Relaxed structures: WGe2

Films of WGe2 with (100) faces were cut to different thicknesses. Each has the bulk's composition, and bare surfaces. The in-plane lattice was held at the bulk's, and all atoms relaxed.

The (100) surface of WGe2 (Pnma), 6.4 Å film, relaxed in r2SCAN (VASP):
12
Lattice="3.4666 0 0 0 8.5388 0 0 0 18.5629" pbc="T T F"
Ge 0.867 1.009 6.62
Ge 0.867 4.649 6.873
W 2.6 2.811 7.719
W 0.867 7.048 7.799
Ge 2.6 0.339 8.382
Ge 2.6 5.37 8.863
Ge 0.867 3.169 9.7
Ge 0.867 8.2 10.181
W 2.6 1.491 10.763
W 0.867 5.728 10.843
Ge 2.6 3.89 11.69
Ge 2.6 7.529 11.943

The (100) surface of WGe2 (Pnma), 6.4 Å film, relaxed in PBEsol (GPAW):
12
Lattice="3.4444 0 0 0 8.5316 0 0 0 18.5629" pbc="T T F"
Ge 0.861 1.02 6.618
Ge 0.861 4.64 6.878
W 2.583 2.804 7.722
W 0.861 7.039 7.798
Ge 2.583 0.341 8.387
Ge 2.583 5.364 8.871
Ge 0.861 3.167 9.692
Ge 0.861 8.191 10.176
W 2.583 1.493 10.765
W 0.861 5.728 10.841
Ge 2.583 3.891 11.685
Ge 2.583 7.512 11.945

The (100) surface of WGe2 (Pnma), 9.5 Å film, relaxed in r2SCAN (VASP):
18
Lattice="3.4666 0 0 0 8.5388 0 0 0 21.7433" pbc="T T F"
Ge 0.867 1.046 6.621
Ge 0.867 4.653 6.826
W 2.6 2.831 7.743
W 0.867 7.072 7.763
Ge 2.6 0.353 8.399
Ge 2.6 5.38 8.809
Ge 0.867 3.172 9.696
Ge 0.867 8.19 10.136
W 2.6 1.476 10.871
W 0.867 5.746 10.872
Ge 2.6 3.92 11.607
Ge 2.6 7.442 12.047
Ge 0.867 1.111 12.934
Ge 0.867 4.623 13.344
W 2.6 2.802 13.98
W 0.867 7.1 14
Ge 2.6 0.384 14.918
Ge 2.6 5.316 15.122

The (100) surface of WGe2 (Pnma), 9.5 Å film, relaxed in PBEsol (GPAW):
18
Lattice="3.4444 0 0 0 8.5316 0 0 0 21.7433" pbc="T T F"
Ge 0.861 1.055 6.615
Ge 0.861 4.646 6.829
W 2.583 2.825 7.75
W 0.861 7.061 7.767
Ge 2.583 0.358 8.405
Ge 2.583 5.373 8.827
Ge 0.861 3.168 9.691
Ge 0.861 8.18 10.142
W 2.583 1.48 10.867
W 0.861 5.746 10.876
Ge 2.583 3.914 11.601
Ge 2.583 7.434 12.053
Ge 0.861 1.107 12.917
Ge 0.861 4.623 13.339
W 2.583 2.795 13.976
W 0.861 7.091 13.993
Ge 2.583 0.38 14.915
Ge 2.583 5.32 15.128

The (100) surface of WGe2 (Pnma), 12.7 Å film, relaxed in r2SCAN (VASP):
24
Lattice="3.4666 0 0 0 8.5388 0 0 0 24.9237" pbc="T T F"
Ge 0.867 1.052 6.613
Ge 0.867 4.652 6.816
W 2.6 2.835 7.739
W 0.867 7.073 7.76
Ge 2.6 0.357 8.391
Ge 2.6 5.381 8.803
Ge 0.867 3.165 9.682
Ge 0.867 8.192 10.125
W 2.6 1.471 10.884
W 0.867 5.736 10.868
Ge 2.6 3.929 11.606
Ge 2.6 7.425 12.03
Ge 0.867 1.114 12.894
Ge 0.867 4.61 13.318
W 0.867 7.067 14.04
W 2.6 2.803 14.055
Ge 2.6 0.347 14.799
Ge 2.6 5.373 15.242
Ge 0.867 3.158 16.12
Ge 0.867 8.181 16.533
W 2.6 1.466 17.163
W 0.867 5.704 17.184
Ge 2.6 3.887 18.108
Ge 2.6 7.487 18.311

The (100) surface of WGe2 (Pnma), 12.7 Å film, relaxed in PBEsol (GPAW):
24
Lattice="3.4444 0 0 0 8.5316 0 0 0 24.9237" pbc="T T F"
Ge 0.861 1.058 6.61
Ge 0.861 4.64 6.82
W 2.583 2.826 7.751
W 0.861 7.056 7.769
Ge 2.583 0.357 8.398
Ge 2.583 5.369 8.825
Ge 0.861 3.159 9.681
Ge 0.861 8.179 10.134
W 2.583 1.472 10.882
W 0.861 5.735 10.878
Ge 2.583 3.92 11.603
Ge 2.583 7.416 12.043
Ge 0.861 1.115 12.881
Ge 0.861 4.612 13.321
W 2.583 2.796 14.045
W 0.861 7.059 14.042
Ge 2.583 0.353 14.79
Ge 2.583 5.373 15.243
Ge 0.861 3.162 16.099
Ge 0.861 8.175 16.525
W 2.583 1.475 17.155
W 0.861 5.706 17.173
Ge 2.583 3.891 18.103
Ge 2.583 7.473 18.314
